Relaxed structures from a DFT study of interstitial Mo in Cu2O (Pn-3m)

They can include metastable forms and reference structures, such as a clean host or a free molecule. Learned potentials proposed many of the starting structures, and made any amorphous part.

A periodic cell (Cu36MoO18, charge +4), relaxed in r2SCAN:
55
Lattice="0 -4.2466 -8.4931 -8.4931 0 4.2466 -4.2466 8.4931 0" pbc="T T T"
O -3.14 0.924 -7.473
Cu -4.266 -2.038 -6.605
Cu -4.27 2.085 -6.57
Cu -6.397 4.274 -6.529
Cu -2.099 -0.158 -6.357
O -5.311 -0.856 -5.658
O -5.402 3.106 -5.528
O -9.592 3.14 -5.32
O -1.216 -1.319 -5.191
Cu -4.096 0.306 -4.8
Cu -6.266 -1.798 -4.394
Cu -8.351 -0.03 -4.265
Cu -6.366 2.082 -4.329
Cu -4.431 4.082 -4.315
Cu -10.635 2.086 -4.231
Cu -8.116 -4.032 -4.13
Cu -8.521 4.047 -4.133
Cu -2.433 -2.168 -4.037
O -7.273 0.974 -3.165
O -3.13 1.035 -3.214
O -6.951 -2.889 -3.017
O -3.557 4.967 -2.962
O -7.864 5.296 -2.924
Cu -4.074 -0.566 -2.664
Cu -8.4 2.02 -2.156
Cu -4.268 2.092 -2.164
Cu -10.927 3.692 -2.208
Cu -1.828 0.2 -2.071
Cu -6.576 4.231 -2.082
Cu -8.434 -2.231 -1.967
Mo -9.488 5.949 -2.012
Cu -4.353 6.294 -1.954
Cu -6.398 -0.016 -1.842
O -5.391 3.151 -1.153
O -9.487 3.087 -1.12
O -5.049 7.66 -0.916
O -5.614 -1.286 -0.621
Cu -4.232 -0.046 -0.137
Cu -10.5 1.984 -0.071
Cu -6.397 2.016 -0.103
Cu -4.28 4.21 -0.097
Cu -8.565 4.288 -0.091
Cu -6.318 6.593 -0.089
Cu -8.593 -0.187 0.027
Cu -1.982 2.135 -0.048
Cu -10.959 6.066 0.308
O -7.529 5.503 0.794
O -3.178 1.105 0.903
O -7.445 0.941 0.97
Cu -6.477 4.344 1.775
Cu -6.404 -0.024 2.137
Cu -8.39 2.095 2.051
Cu -8.519 6.41 2.054
Cu -10.716 4.102 2.227
O -9.399 3.192 3.135

A periodic cell (Cu36MoO18, charge +2, atomic moments summing to 3.7 μB), relaxed in r2SCAN:
55
Lattice="0 -4.2466 -8.4931 -8.4931 0 4.2466 -4.2466 8.4931 0" pbc="T T T"
O -3.045 0.664 -7.509
Cu -6.038 4.117 -6.661
Cu -3.958 1.851 -6.466
Cu -4.182 -2.281 -6.306
Cu -2.018 -0.311 -6.347
Cu -8.044 2.551 -6.084
O -5.242 -0.987 -5.48
O -4.98 3.039 -5.537
O -1.027 -1.328 -5.18
Cu -7.003 4.168 -4.523
Cu -6.114 1.98 -4.439
Cu -8.322 -4.191 -4.276
Cu -6.486 -1.72 -4.299
Cu -8.43 0.046 -4.253
Cu -4.229 0.031 -4.317
Cu -10.655 1.852 -4.346
Cu -4.208 4.165 -4.304
Cu -2.372 -1.965 -4.061
Cu -2.124 2.048 -4.144
Mo -9.477 4.423 -4.119
O -7.376 1.206 -3.285
O -7.134 -3.163 -3.217
O -3.287 1.059 -3.108
O -7.929 5.483 -3.118
Cu -8.516 2.249 -2.231
Cu -4.405 2.207 -2.186
Cu -8.368 -2.267 -2.072
Cu -6.469 0.121 -2.101
Cu -4.379 6.379 -2.064
Cu -2.211 0.012 -2.046
Cu -6.742 4.467 -2.039
Cu -4.49 -1.935 -1.858
Cu -10.667 4.337 -1.722
O -5.522 3.33 -1.235
O -5.325 7.52 -0.968
O -9.52 3.109 -0.918
O -5.583 -0.883 -0.825
Cu -6.496 2.222 -0.129
Cu -4.332 4.171 -0.111
Cu -8.572 -0.067 0.027
Cu -2.016 2.095 0.005
Cu -6.477 6.423 -0.008
Cu -4.284 0.07 0.068
Cu -8.54 4.297 0.114
Cu -10.846 6.366 0.091
O -7.522 1.143 0.953
O -3.044 1.006 1.056
O -7.545 5.451 1.14
O -11.854 5.243 1.157
Cu -6.559 -0.051 1.965
Cu -6.37 4.312 1.999
Cu -8.487 2.214 2.093
Cu -10.738 4.196 2.189
O -9.799 7.289 3.022
O -9.529 3.24 3.201

A periodic cell (Cu36MoO18), relaxed in r2SCAN:
55
Lattice="0 -4.2466 -8.4931 -8.4931 0 4.2466 -4.2466 8.4931 0" pbc="T T T"
Cu -0.202 -4.106 -8.398
O -3.424 0.677 -7.243
Cu -6.398 4.441 -6.473
Cu -2.093 -0.185 -6.357
Cu -4.36 2.012 -6.423
Cu -6.454 0.209 -6.309
Cu -4.686 -2.952 -6.03
Cu -8.27 2.845 -5.927
O -0.903 -1.241 -5.463
O -5.267 -0.964 -5.518
O -5.268 3.308 -5.507
Mo -10.252 3.982 -4.47
Cu -4.196 0.028 -4.403
Cu -4.151 4.189 -4.366
Cu -6.309 2.315 -4.286
Cu -6.316 -1.816 -4.246
Cu -10.811 1.527 -4.233
Cu -1.909 -1.996 -4.128
Cu -8.32 0.096 -4.104
Cu -7.821 4.438 -4.149
O -7.097 -3.319 -3.278
O -3.049 1.021 -3.339
O -7.307 1.263 -3.096
Cu -8.811 2.564 -2.928
O -7.175 5.687 -2.846
Cu -4.171 2.023 -2.292
Cu -8.261 -2.274 -2.236
Cu -6.388 0.032 -2.117
Cu -2.105 -0.014 -2.127
Cu -4.36 6.253 -2.061
Cu -6.232 4.356 -2.021
Cu -4.198 -1.942 -1.869
Cu -10.414 4.284 -1.8
O -5.286 3.01 -1.231
O -5.373 7.409 -0.969
O -5.476 -1.041 -0.917
O -9.19 3.192 -0.908
Cu -8.574 -0.016 -0.13
Cu -6.399 2.098 -0.116
Cu -4.32 4.051 -0.08
Cu -10.385 2.141 -0.004
Cu -2.025 2.161 0.027
Cu -10.748 6.211 0
Cu -4.345 0.104 0.051
Cu -8.47 4.432 0.249
Cu -6.532 6.5 0.177
O -7.646 1.203 0.865
O -3.278 1.289 1.012
O -11.746 5.147 1.143
O -7.649 5.644 1.391
Cu -6.653 -0.208 1.576
Cu -8.48 2.232 2.124
Cu -10.629 4.113 2.207
O -10.308 6.874 2.748
O -9.398 3.272 3.321

A periodic cell (Cu36MoO18, charge +1, atomic moments summing to 1 μB), relaxed in r2SCAN:
55
Lattice="0 -4.2466 -8.4931 -8.4931 0 4.2466 -4.2466 8.4931 0" pbc="T T T"
Cu -0.159 -4.121 -8.391
O -3.353 0.725 -7.261
Cu -6.352 4.428 -6.466
Cu -6.461 0.182 -6.355
Cu -4.328 2.011 -6.407
Cu -2.084 -0.187 -6.338
Cu -4.632 -2.948 -6.006
Cu -8.26 2.825 -5.968
O -5.277 -1.007 -5.576
O -5.244 3.293 -5.481
O -0.899 -1.221 -5.422
Cu -4.223 -0.022 -4.429
Mo -10.223 4.044 -4.43
Cu -6.32 -1.796 -4.25
Cu -10.902 1.572 -4.345
Cu -6.295 2.284 -4.292
Cu -4.155 4.203 -4.329
Cu -7.733 4.413 -4.202
Cu -1.917 -1.99 -4.105
Cu -8.328 0.068 -4.114
O -7.099 -3.283 -3.251
O -3.1 0.97 -3.337
O -7.339 1.263 -3.125
Cu -8.783 2.621 -2.904
O -7.199 5.663 -2.851
Cu -4.174 2.011 -2.28
Cu -8.28 -2.245 -2.223
Cu -2.124 -0.024 -2.117
Cu -6.4 0.053 -2.128
Cu -4.375 6.27 -2.054
Cu -6.236 4.356 -2.011
Cu -4.235 -1.964 -1.89
Cu -10.422 4.319 -1.776
O -5.263 3.031 -1.219
O -5.374 7.423 -0.954
O -5.485 -1.023 -0.932
O -9.254 3.147 -0.92
Cu -8.561 0.026 -0.12
Cu -6.384 2.113 -0.122
Cu -4.329 0.1 0.031
Cu -10.437 2.09 -0.004
Cu -2.034 2.142 0.028
Cu -4.317 4.054 -0.032
Cu -10.749 6.238 0.005
Cu -8.507 4.41 0.214
Cu -6.527 6.49 0.175
O -7.596 1.213 0.889
O -3.262 1.249 1.029
O -11.739 5.179 1.157
O -7.662 5.615 1.354
Cu -6.719 -0.228 1.631
Cu -8.475 2.235 2.123
Cu -10.632 4.112 2.196
O -10.252 6.918 2.764
O -9.418 3.256 3.316

A periodic cell (Cu36MoO18, charge +1, atomic moments summing to 2.7 μB), relaxed in r2SCAN:
55
Lattice="0 -4.2466 -8.4931 -8.4931 0 4.2466 -4.2466 8.4931 0" pbc="T T T"
O -2.998 0.731 -7.567
Cu -6.032 4.09 -6.774
Cu -3.98 1.839 -6.504
Cu -2.052 -0.266 -6.353
Cu -4.178 -2.179 -6.327
Cu -7.995 2.61 -5.977
O -4.988 2.996 -5.521
O -5.35 -1.085 -5.396
O -9.76 3.225 -5.392
O -1.103 -1.294 -5.163
Cu -6.484 3.954 -4.482
Cu -6.033 1.662 -4.447
Cu -4.021 4.081 -4.375
Cu -6.501 -2.074 -4.333
Cu -8.461 0.016 -4.251
Cu -4.22 -0.046 -4.345
Cu -10.584 2.067 -4.219
Mo -8.802 4.443 -4.142
Cu -2.373 -2.049 -4.042
O -7.422 1.135 -3.255
O -3.253 1.098 -3.253
O -7.471 -3.222 -3.249
O -7.816 5.67 -2.823
Cu -4.361 2.186 -2.239
Cu -8.489 2.285 -2.244
Cu -8.534 -2.267 -2.078
Cu -2.254 0.051 -2.121
Cu -10.678 4.217 -2.119
Cu -4.456 6.326 -2.098
Cu -6.552 0.138 -2.005
Cu -6.641 4.45 -2.013
Cu -4.611 -1.829 -1.742
O -5.456 3.269 -1.212
O -5.486 7.428 -1.056
O -9.525 3.251 -1.031
O -5.662 -0.78 -0.69
Cu -0.051 0.005 -0.124
Cu -2.082 2.143 -0.051
Cu -6.489 2.212 -0.113
Cu -4.263 4.162 -0.133
Cu -8.611 -0.058 0.035
Cu -10.573 2.121 -0.012
Cu -4.328 0.167 0.137
Cu -8.584 4.361 0.124
Cu -6.545 6.382 0.059
Cu -10.892 6.443 0.191
O -7.555 1.15 0.944
O -3.053 1.083 1.07
O -11.869 5.23 1.144
O -7.601 5.447 1.247
Cu -6.566 0.074 2.065
Cu -8.539 2.211 2.057
Cu -10.713 4.22 2.136
Cu -6.446 4.269 2.085
O -9.545 3.256 3.165

A periodic cell (Cu36MoO18, charge +3, atomic moments summing to 0.9 μB), relaxed in r2SCAN:
55
Lattice="0 -4.2466 -8.4931 -8.4931 0 4.2466 -4.2466 8.4931 0" pbc="T T T"
O -3.117 0.907 -7.463
Cu -4.274 -2.052 -6.609
Cu -4.257 2.093 -6.598
Cu -6.404 4.288 -6.529
Cu -2.096 -0.199 -6.351
O -5.324 -0.887 -5.654
O -5.366 3.142 -5.55
O -9.582 3.126 -5.327
O -1.217 -1.336 -5.16
Cu -4.12 0.312 -4.83
Cu -6.314 -1.868 -4.444
Cu -6.327 2.098 -4.366
Cu -8.331 -0.029 -4.271
Cu -4.43 4.109 -4.306
Cu -10.617 2.066 -4.232
Cu -8.117 -4.052 -4.123
Cu -8.557 4.063 -4.123
Cu -2.455 -2.188 -4.033
O -7.233 0.983 -3.206
O -3.158 1.052 -3.235
O -6.993 -2.914 -3.022
O -3.58 4.975 -2.926
O -7.884 5.296 -2.911
Cu -4.083 -0.547 -2.681
Cu -8.373 1.986 -2.179
Cu -4.281 2.113 -2.177
Cu -10.862 3.689 -2.197
Cu -1.856 0.244 -2.073
Cu -6.61 4.229 -2.054
Cu -8.427 -2.216 -1.953
Mo -9.526 5.988 -2.006
Cu -4.362 6.335 -1.952
Cu -6.381 0.009 -1.851
O -9.454 3.025 -1.115
O -5.396 3.164 -1.147
O -5.073 7.696 -0.924
O -5.639 -1.278 -0.587
Cu -4.204 -0.065 -0.17
Cu -10.492 1.967 -0.066
Cu -6.398 2.021 -0.099
Cu -8.535 4.234 -0.065
Cu -4.272 4.207 -0.088
Cu -6.313 6.601 -0.086
Cu -8.597 -0.181 0.044
Cu -1.996 2.15 -0.046
Cu -10.985 6.059 0.323
O -7.507 5.495 0.797
O -3.186 1.104 0.892
O -7.441 0.947 0.98
Cu -6.433 4.367 1.782
Cu -8.495 6.407 2.049
Cu -6.406 -0.029 2.146
Cu -8.389 2.105 2.061
Cu -10.725 4.109 2.24
O -9.403 3.202 3.144

A periodic cell (Cu36MoO18, charge +2, atomic moments summing to 1.9 μB), relaxed in r2SCAN:
55
Lattice="0 -4.2466 -8.4931 -8.4931 0 4.2466 -4.2466 8.4931 0" pbc="T T T"
O -3.068 0.604 -7.482
Cu -5.944 4.136 -6.683
Cu -3.963 1.828 -6.451
Cu -4.135 -2.271 -6.315
Cu -2.044 -0.36 -6.292
Cu -8.028 2.52 -6.134
O -5.233 -1.002 -5.479
O -4.916 3.076 -5.516
O -1.062 -1.38 -5.11
Cu -7.133 4.178 -4.653
Cu -6.088 2.032 -4.439
Cu -8.244 -4.2 -4.278
Cu -6.443 -1.765 -4.297
Cu -8.385 0.039 -4.272
Cu -4.239 0.039 -4.313
Cu -10.695 1.88 -4.259
Cu -4.145 4.192 -4.276
Mo -9.571 4.296 -4.172
Cu -2.13 2.032 -4.13
Cu -2.47 -1.999 -4.022
O -7.345 1.201 -3.304
O -7.076 -3.143 -3.178
O -3.308 1.064 -3.09
O -8.125 5.474 -3.127
Cu -8.527 2.204 -2.252
Cu -4.426 2.244 -2.208
Cu -6.465 0.136 -2.078
Cu -6.837 4.473 -2.142
Cu -8.344 -2.27 -2.015
Cu -2.226 0.022 -2.029
Cu -4.399 6.408 -2.029
Cu -4.565 -1.91 -1.836
Cu -10.648 4.34 -1.706
O -5.561 3.401 -1.306
O -9.524 3.073 -0.93
O -5.327 7.561 -0.94
O -5.579 -0.821 -0.758
Cu -6.5 2.261 -0.191
Cu -4.372 4.18 -0.12
Cu -8.592 -0.078 0.037
Cu -1.943 2.111 0.004
Cu -6.464 6.425 -0.012
Cu -4.229 0.1 0.096
Cu -8.536 4.259 0.099
Cu -10.834 6.402 0.135
O -7.493 1.145 0.894
O -2.969 1.03 1.056
O -7.531 5.418 1.104
O -11.838 5.28 1.213
Cu -6.554 -0.031 1.967
Cu -6.348 4.307 1.991
Cu -8.447 2.205 2.051
Cu -10.712 4.21 2.208
O -9.828 7.212 2.98
O -9.474 3.24 3.172

A periodic cell (Cu36MoO18, charge +3, net moment 1 μB), relaxed in HSE06:
55
Lattice="0 -4.2466 -8.4931 -8.4931 0 4.2466 -4.2466 8.4931 0" pbc="T T T"
O -3.133 0.941 -7.458
Cu -4.26 -2.067 -6.58
Cu -4.267 2.108 -6.59
Cu -6.387 4.285 -6.488
Cu -2.095 -0.164 -6.362
O -5.328 -0.887 -5.674
O -5.341 3.148 -5.514
O -9.597 3.121 -5.336
O -1.209 -1.311 -5.187
Cu -4.152 0.327 -4.831
Cu -6.282 -1.859 -4.442
Cu -6.334 2.094 -4.366
Cu -8.37 -0.027 -4.271
Cu -10.615 2.049 -4.251
Cu -4.411 4.111 -4.267
Cu -8.593 4.118 -4.176
Cu -8.148 -4.034 -4.127
Cu -2.426 -2.207 -4.064
O -7.272 0.997 -3.223
O -3.169 1.037 -3.214
O -6.961 -2.92 -3.025
O -3.529 5.003 -2.934
O -7.888 5.294 -2.918
Cu -4.109 -0.524 -2.683
Cu -8.388 1.988 -2.166
Cu -4.283 2.109 -2.159
Cu -10.845 3.68 -2.183
Cu -1.871 0.212 -2.066
Cu -6.579 4.239 -2.054
Cu -8.427 -2.178 -1.997
Mo -9.5 5.959 -2.037
Cu -4.348 6.338 -1.96
Cu -6.432 -0.008 -1.888
O -9.452 3.012 -1.083
O -5.387 3.162 -1.132
O -5.081 7.677 -0.925
O -5.607 -1.308 -0.674
Cu -4.266 -0.069 -0.05
Cu -6.387 2.029 -0.086
Cu -8.531 4.226 -0.056
Cu -4.257 4.193 -0.073
Cu -6.326 6.591 -0.095
Cu -8.583 -0.177 0.018
Cu -10.51 1.989 -0.02
Cu -2.008 2.133 -0.035
Cu -10.927 6.077 0.328
O -7.52 5.498 0.793
O -3.173 1.086 0.926
O -7.438 0.944 0.967
Cu -6.444 4.388 1.792
Cu -8.528 6.394 2.035
Cu -6.394 -0.047 2.102
Cu -8.386 2.091 2.057
Cu -10.692 4.095 2.22
O -9.407 3.164 3.149

A periodic cell (Cu36MoO18, charge +2, net moment 4 μB), relaxed in HSE06:
55
Lattice="0 -4.2466 -8.4931 -8.4931 0 4.2466 -4.2466 8.4931 0" pbc="T T T"
O -3.161 1.029 -7.576
Cu -6.281 4.106 -6.625
Cu -4.196 2.062 -6.489
Cu -2.16 0.023 -6.426
Cu -4.273 -2.172 -6.312
O -5.223 3.115 -5.389
O -9.46 3.18 -5.363
O -5.368 -1.105 -5.263
O -1.153 -0.973 -5.277
Cu -6.3 1.901 -4.411
Cu -10.577 2.102 -4.35
Cu -8.55 -0.003 -4.263
Cu -2.142 2.12 -4.266
Cu -3.978 4.08 -4.327
Cu -6.543 -2.068 -4.198
Cu -4.32 0.016 -4.243
Cu -6.342 4.298 -4.247
Cu -2.281 -1.794 -4.087
Mo -8.915 4.523 -4.064
O -7.504 1.11 -3.26
O -3.256 1.103 -3.211
O -7.596 -3.171 -3.139
O -7.49 5.468 -3.002
Cu -8.543 2.207 -2.201
Cu -4.298 6.346 -2.15
Cu -8.637 -2.094 -2.074
Cu -6.525 0.078 -2.112
Cu -2.2 0.056 -2.13
Cu -4.336 2.126 -2.138
Cu -10.73 4.275 -2.098
Cu -4.385 -1.978 -1.999
Cu -6.525 4.335 -1.824
O -9.61 3.218 -1.082
O -5.364 7.442 -1.134
O -5.503 -0.947 -0.99
O -5.398 3.13 -1.031
Cu -8.549 0.047 0.024
Cu -4.348 0.049 0.026
Cu -0.081 0.003 -0.039
Cu -6.441 2.088 0.049
Cu -2.194 2.111 0.009
Cu -8.539 4.239 0.012
Cu -4.271 4.179 -0.043
Cu -6.376 6.374 -0.038
Cu -10.719 6.412 0.061
O -7.391 5.264 1.016
O -7.481 1.042 1.132
O -3.218 1.033 1.078
O -11.699 5.269 1.089
Cu -6.384 -0.034 2.128
Cu -10.627 4.229 2.143
Cu -6.368 4.196 2.107
Cu -8.434 6.336 2.063
Cu -8.547 2.107 2.16
O -9.605 3.159 3.209

A periodic cell (Cu36MoO18, charge +1, net moment 1 μB), relaxed in HSE06:
55
Lattice="0 -4.2466 -8.4931 -8.4931 0 4.2466 -4.2466 8.4931 0" pbc="T T T"
Cu -0.139 -4.146 -8.404
O -3.356 0.751 -7.251
Cu -6.346 4.401 -6.453
Cu -4.282 2.058 -6.378
Cu -2.101 -0.187 -6.346
Cu -4.593 -2.891 -6.006
Cu -8.251 2.749 -5.973
O -5.272 -0.993 -5.54
O -0.903 -1.211 -5.445
O -5.254 3.296 -5.449
Cu -4.207 -0.017 -4.402
Mo -10.208 4.053 -4.418
Cu -6.315 -1.805 -4.261
Cu -10.935 1.592 -4.344
Cu -6.276 2.245 -4.292
Cu -4.195 4.227 -4.295
Cu -8.368 0.092 -4.174
Cu -7.735 4.407 -4.182
Cu -1.927 -1.991 -4.146
O -7.093 -3.277 -3.26
O -3.105 0.984 -3.306
O -7.335 1.217 -3.166
O -7.166 5.664 -2.859
Cu -8.735 2.595 -2.833
Cu -4.182 2.016 -2.251
Cu -8.282 -2.234 -2.237
Cu -2.118 -0.019 -2.111
Cu -6.398 0.055 -2.117
Cu -4.366 6.28 -2.068
Cu -6.253 4.344 -1.989
Cu -4.235 -1.968 -1.932
Cu -10.46 4.305 -1.789
O -5.263 3.04 -1.188
O -5.473 -1.036 -0.953
O -5.358 7.423 -0.97
O -9.306 3.167 -0.919
Cu -8.562 0.053 -0.175
Cu -6.424 2.132 -0.128
Cu -4.322 0.067 0.02
Cu -10.477 2.1 -0.005
Cu -2.073 2.153 0.023
Cu -4.345 4.022 0.047
Cu -10.721 6.271 0.031
Cu -6.493 6.469 0.147
Cu -8.478 4.391 0.193
O -7.618 1.213 0.879
O -3.242 1.185 1.024
O -11.723 5.204 1.144
O -7.618 5.588 1.315
Cu -6.736 -0.195 1.656
Cu -8.493 2.219 2.129
Cu -6.443 4.405 2.119
Cu -10.613 4.133 2.167
O -10.268 6.963 2.802
O -9.449 3.246 3.302

A periodic cell (Cu36MoO18), relaxed in HSE06:
55
Lattice="0 -4.2466 -8.4931 -8.4931 0 4.2466 -4.2466 8.4931 0" pbc="T T T"
Cu -0.157 -4.152 -8.404
O -3.429 0.698 -7.214
Cu -6.38 4.432 -6.455
Cu -4.317 2.052 -6.373
Cu -2.126 -0.211 -6.347
Cu -6.447 0.19 -6.327
Cu -4.652 -2.915 -6.033
Cu -8.273 2.786 -5.929
O -0.889 -1.235 -5.492
O -5.274 -0.96 -5.5
O -5.276 3.317 -5.462
Mo -10.238 4.004 -4.463
Cu -4.198 0.012 -4.38
Cu -6.314 -1.85 -4.271
Cu -6.296 2.279 -4.275
Cu -4.194 4.22 -4.313
Cu -1.897 -2.005 -4.173
Cu -10.86 1.546 -4.227
Cu -8.353 0.104 -4.143
Cu -7.834 4.454 -4.131
O -7.09 -3.324 -3.289
O -3.062 1.007 -3.315
O -7.311 1.219 -3.128
Cu -8.784 2.555 -2.887
O -7.125 5.691 -2.859
Cu -8.25 -2.266 -2.256
Cu -4.167 2.019 -2.266
Cu -6.374 0.036 -2.111
Cu -2.095 -0.016 -2.119
Cu -4.338 6.272 -2.058
Cu -6.234 4.343 -2.012
Cu -4.199 -1.96 -1.925
Cu -10.433 4.275 -1.823
O -5.274 3.019 -1.208
O -5.358 7.41 -0.973
O -5.455 -1.056 -0.945
O -9.249 3.203 -0.898
Cu -8.564 0.023 -0.204
Cu -6.449 2.129 -0.147
Cu -4.331 0.073 0.031
Cu -10.433 2.133 -0.006
Cu -2.065 2.166 0.011
Cu -4.361 4.01 0.022
Cu -10.713 6.25 0.032
Cu -8.455 4.423 0.228
Cu -6.497 6.483 0.164
O -7.674 1.223 0.838
O -3.259 1.227 1.003
O -11.725 5.178 1.139
O -7.617 5.627 1.358
Cu -6.683 -0.145 1.601
Cu -8.497 2.227 2.123
Cu -10.601 4.145 2.185
O -10.331 6.93 2.787
O -9.426 3.261 3.314

A periodic cell (Cu36MoO18, charge +4), relaxed in HSE06:
55
Lattice="0 -4.2466 -8.4931 -8.4931 0 4.2466 -4.2466 8.4931 0" pbc="T T T"
O -3.163 0.945 -7.455
Cu -4.261 -2.043 -6.56
Cu -4.304 2.085 -6.569
Cu -6.394 4.286 -6.476
Cu -2.105 -0.142 -6.358
O -5.333 -0.857 -5.651
O -5.373 3.126 -5.497
O -9.618 3.115 -5.335
O -1.202 -1.294 -5.201
Cu -4.145 0.313 -4.778
Cu -6.244 -1.8 -4.374
Cu -8.384 -0.036 -4.266
Cu -6.359 2.08 -4.336
Cu -4.404 4.098 -4.284
Cu -10.643 2.054 -4.245
Cu -8.577 4.092 -4.188
Cu -8.146 -4.024 -4.127
Cu -2.406 -2.217 -4.083
O -7.295 0.976 -3.195
O -3.139 1.012 -3.204
O -6.905 -2.902 -3.008
O -3.502 5.009 -2.975
O -7.883 5.283 -2.936
Cu -4.063 -0.577 -2.645
Cu -8.408 2.007 -2.162
Cu -4.264 2.083 -2.159
Cu -10.939 3.638 -2.194
Cu -1.842 0.193 -2.062
Cu -6.553 4.235 -2.085
Cu -8.426 -2.191 -1.995
Mo -9.478 5.902 -2.021
Cu -4.336 6.317 -1.973
Cu -6.423 -0.022 -1.885
O -5.375 3.15 -1.152
O -9.474 3.083 -1.107
O -5.061 7.654 -0.924
O -5.568 -1.302 -0.709
Cu -6.378 2.034 -0.095
Cu -4.27 4.191 -0.08
Cu -8.555 4.288 -0.12
Cu -6.333 6.591 -0.11
Cu -8.574 -0.166 0.005
Cu -4.283 -0.042 -0.009
Cu -10.509 2.019 -0.024
Cu -2 2.131 -0.029
Cu -10.903 6.112 0.317
O -7.545 5.501 0.769
O -3.172 1.106 0.949
O -7.431 0.954 0.957
Cu -6.479 4.384 1.792
Cu -8.55 6.395 2.028
Cu -6.4 -0.048 2.096
Cu -8.384 2.089 2.05
Cu -10.687 4.093 2.207
O -9.406 3.159 3.14

A periodic cell (Cu36MoO18, charge +1, net moment 3 μB), relaxed in HSE06:
55
Lattice="0 -4.2466 -8.4931 -8.4931 0 4.2466 -4.2466 8.4931 0" pbc="T T T"
O -3.116 0.802 -7.511
Cu -6.071 4.153 -6.796
Cu -4.097 1.938 -6.481
Cu -4.232 -2.16 -6.365
Cu -2.085 -0.163 -6.348
Cu -8.149 2.463 -6.053
O -5.085 3.069 -5.456
O -5.346 -1.067 -5.371
O -9.796 3.242 -5.309
O -1.093 -1.192 -5.2
Cu -6.624 3.889 -4.552
Cu -6.08 1.633 -4.41
Cu -6.489 -2.023 -4.276
Cu -4.225 -0.054 -4.305
Cu -10.7 2.003 -4.306
Cu -4.1 4.131 -4.311
Cu -8.505 0.042 -4.247
Cu -2.278 -2.053 -4.085
Mo -8.87 4.455 -4.082
O -7.471 -3.175 -3.207
O -7.457 1.102 -3.206
O -3.222 1.056 -3.229
O -7.692 5.612 -2.897
Cu -4.332 2.132 -2.228
Cu -8.51 2.22 -2.173
Cu -8.545 -2.19 -2.089
Cu -2.194 0.03 -2.11
Cu -4.372 6.343 -2.077
Cu -6.529 0.079 -2.025
Cu -10.704 4.282 -2.046
Cu -6.571 4.399 -2.037
Cu -4.545 -1.904 -1.857
O -5.415 3.223 -1.217
O -9.564 3.238 -1.036
O -5.409 7.438 -1.041
O -5.576 -0.866 -0.784
Cu -6.445 2.208 -0.091
Cu -2.105 2.162 -0.058
Cu -4.298 4.142 -0.087
Cu -8.58 0.009 0.006
Cu -10.606 2.111 -0.016
Cu -6.468 6.382 0.042
Cu -4.319 0.119 0.104
Cu -8.576 4.335 0.087
Cu -10.799 6.418 0.164
O -3.111 1.112 1.035
O -7.513 1.159 0.964
O -11.805 5.26 1.143
O -7.544 5.412 1.173
Cu -6.524 0.085 2.072
Cu -8.528 2.194 2.068
Cu -10.66 4.255 2.144
Cu -6.411 4.262 2.066
O -9.538 3.243 3.164
Cu -8.502 0.01 4.173

A periodic cell (Cu36MoO18, charge +2, net moment 2 μB), relaxed in HSE06:
55
Lattice="0 -4.2466 -8.4931 -8.4931 0 4.2466 -4.2466 8.4931 0" pbc="T T T"
O -3.11 0.828 -7.521
Cu -6.054 4.142 -6.796
Cu -4.114 1.928 -6.474
Cu -2.09 -0.149 -6.35
Cu -4.197 -2.214 -6.316
O -5.095 3.075 -5.454
O -5.298 -1.123 -5.317
O -9.717 3.268 -5.306
O -1.097 -1.164 -5.191
Cu -6.628 3.839 -4.561
Cu -6.059 1.597 -4.38
Cu -6.467 -2.093 -4.27
Cu -4.202 -0.05 -4.288
Cu -4.121 4.155 -4.305
Cu -8.513 0.027 -4.243
Cu -10.644 2.054 -4.25
Cu -2.296 -2.056 -4.106
Mo -8.871 4.341 -4.018
O -7.51 -3.189 -3.202
O -7.483 1.112 -3.206
O -3.231 1.099 -3.231
O -7.811 5.591 -2.995
Cu -4.354 2.165 -2.227
Cu -8.514 2.274 -2.206
Cu -8.557 -2.166 -2.088
Cu -2.212 0.048 -2.132
Cu -10.726 4.259 -2.058
Cu -6.632 4.417 -2.077
Cu -4.38 6.356 -2.104
Cu -6.553 0.105 -2.011
Cu -4.582 -1.901 -1.873
O -5.448 3.269 -1.231
O -5.426 7.444 -1.08
O -9.552 3.271 -1.033
O -5.587 -0.854 -0.787
Cu -6.442 2.229 -0.093
Cu -4.3 4.177 -0.113
Cu -8.567 0.026 0.02
Cu -10.6 2.143 -0.013
Cu -2.119 2.155 -0.045
Cu -6.439 6.366 0.02
Cu -4.325 0.112 0.104
Cu -8.541 4.341 0.1
Cu -10.805 6.436 0.17
O -3.108 1.078 1.046
O -7.493 1.175 0.98
O -11.798 5.267 1.146
O -7.449 5.364 1.176
Cu -6.481 0.121 2.091
Cu -8.525 2.199 2.08
Cu -6.346 4.21 2.103
Cu -10.656 4.264 2.154
Cu -8.176 6.629 2.374
O -9.553 3.235 3.171
Cu -8.527 0.02 4.141
